Relaxed structures: TiVSi4

Films of TiVSi4 with (010) faces were cut to different thicknesses. Each has the bulk's composition, and bare surfaces. Indices refer to the conventional cell of the ordered crystal (Amm2). The in-plane lattice was held at the bulk's, and all atoms relaxed.

TiVSi4 (Amm2), relaxed in PBEsol (Quantum ESPRESSO):
{"group": "Amm2", "cell": {"a": 3.55, "b": 3.453, "c": 13.01}, "sites": [["Si", "2a", 0, 0, 0.4409], ["Si", "2a", 0, 0, 0.7484], ["Si", "2b", 0.5, 0, 0.2463], ["Si", "2b", 0.5, 0, 0.5637], ["Ti", "2b", 0.5, 0, 0.897], ["V", "2a", 0, 0, 0.1037]]}

The (010) surface of TiVSi4 (Amm2), 8.6 Å film, relaxed in PBEsol (Quantum ESPRESSO):
30
Lattice="13.0099 0 0 0 3.55 0 0 0 19.9084" pbc="T T F"
Si 12.318 0 6.324
Si 0.902 1.775 6.379
Si 3.15 0 6.474
Si 9.644 1.775 6.462
Ti 5.155 1.775 6.554
V 7.829 0 6.717
Si 5.699 0 8.188
Si 9.776 0 8.167
Si 3.178 1.775 8.188
Si 7.336 1.775 8.238
Ti 11.733 1.775 8.209
V 1.323 0 8.306
Si 3.238 0 9.954
V 7.841 0 9.954
Si 12.222 0 9.954
Si 0.82 1.775 9.954
Ti 5.193 1.775 9.954
Si 9.748 1.775 9.954
V 1.323 0 11.602
Si 5.699 0 11.72
Si 9.776 0 11.741
Si 3.178 1.775 11.72
Si 7.336 1.775 11.671
Ti 11.733 1.775 11.699
V 7.829 0 13.191
Si 3.15 0 13.434
Ti 5.155 1.775 13.354
Si 9.644 1.775 13.446
Si 0.902 1.775 13.529
Si 12.318 0 13.585
